Relaxed structures: Zn2Gd

A uniaxial stress strained Zn2Gd along [110]. Positive strain is tensile. The atoms and the rest of the lattice relaxed, so that the only stress is the imposed one.

Zn2Gd (Fd-3m), -1% uniaxial strain along [110], spin-polarized, relaxed in PBEsol (VASP):
{"group": "Imma", "cell": {"a": 5.339, "b": 5.404, "c": 7.649}, "sites": [["Gd", "4e", 0, 0.25, 0.3747], ["Zn", "4a", 0, 0, 0], ["Zn", "4d", 0.25, 0.25, 0.75]]}

Zn2Gd (Fd-3m), +1% uniaxial strain along [110], spin-polarized, relaxed in PBEsol (VASP):
{"group": "Imma", "cell": {"a": 5.382, "b": 5.446, "c": 7.604}, "sites": [["Gd", "4e", 0, 0.25, 0.3747], ["Zn", "4a", 0, 0, 0], ["Zn", "4d", 0.25, 0.25, 0.75]]}

Zn2Gd (Fd-3m), +2% uniaxial strain along [110], spin-polarized, relaxed in PBEsol (VASP):
{"group": "Imma", "cell": {"a": 5.37, "b": 5.5, "c": 7.581}, "sites": [["Gd", "4e", 0, 0.25, 0.3745], ["Zn", "4a", 0, 0, 0], ["Zn", "4d", 0.25, 0.25, 0.75]]}

Zn2Gd (Fd-3m), +2% uniaxial strain along [110], other dimensions held, spin-polarized, relaxed in PBEsol (VASP):
{"group": "Imma", "cell": {"a": 5.393, "b": 5.5, "c": 7.626}, "sites": [["Gd", "4e", 0, 0.25, 0.3747], ["Zn", "4a", 0, 0, 0], ["Zn", "4d", 0.25, 0.25, 0.75]]}
